Relaxed structures: TmNi2P2

Films of TmNi2P2 with (100) faces were cut to different thicknesses. Each has the bulk's composition, and bare surfaces. The in-plane lattice was held at the bulk's, and all atoms relaxed.

TmNi2P2 (I4/mmm), spin-polarized, relaxed in PBEsol (VASP):
{"group": "I4/mmm", "cell": {"a": 3.805, "c": 9.292}, "sites": [["Ni", "4d", 0, 0.5, 0.25], ["P", "4e", 0, 0, 0.3781], ["Tm", "2a", 0, 0, 0]]}

TmNi2P2 (I4/mmm), spin-polarized, relaxed in PBEsol+U (our DFT code):
{"group": "I4/mmm", "cell": {"a": 3.83, "c": 9.323}, "sites": [["Ni", "4d", 0, 0.5, 0.25], ["P", "4e", 0, 0, 0.3771], ["Tm", "2a", 0, 0, 0]]}

TmNi2P2 (I4/mmm), spin-polarized, relaxed in r2SCAN (our DFT code):
{"group": "I4/mmm", "cell": {"a": 3.845, "c": 9.291}, "sites": [["Ni", "4d", 0, 0.5, 0.25], ["P", "4e", 0, 0, 0.3771], ["Tm", "2a", 0, 0, 0]]}

The (100) surface of TmNi2P2 (I4/mmm), 3.8 Å film, spin-polarized, relaxed in PBEsol (VASP):
10
Lattice="9.2926 0 0 0 3.805 0 0 0 14.9024" pbc="T T F"
P 1.166 1.902 6.396
P 8.126 1.902 6.396
Tm 4.646 1.902 6.536
Ni 2.173 0 6.703
Ni 7.119 0 6.703
Ni 2.473 1.902 8.199
Ni 6.82 1.902 8.199
Tm 0 0 8.366
P 3.48 0 8.507
P 5.813 0 8.507

The (100) surface of TmNi2P2 (I4/mmm), 3.8 Å film, spin-polarized, relaxed in PBEsol+U (our DFT code):
10
Lattice="9.322 0 0 0 3.8308 0 0 0 14.9024" pbc="T T F"
P 1.156 1.915 6.417
Tm 4.661 1.915 6.385
P 8.166 1.915 6.417
Ni 2.115 0 6.738
Ni 7.207 0 6.738
Ni 2.546 1.915 8.164
Ni 6.776 1.915 8.164
Tm 0 0 8.517
P 3.505 0 8.485
P 5.817 0 8.485

The (100) surface of TmNi2P2 (I4/mmm), 3.8 Å film, spin-polarized, relaxed in r2SCAN (our DFT code):
10
Lattice="9.2906 0 0 0 3.8454 0 0 0 14.9024" pbc="T T F"
P 1.194 1.923 6.374
P 8.096 1.923 6.374
Tm 4.645 1.923 6.559
Ni 2.192 0 6.7
Ni 7.099 0 6.7
Ni 2.454 1.923 8.202
Ni 6.837 1.923 8.202
Tm 0 0 8.344
P 3.451 0 8.528
P 5.84 0 8.528
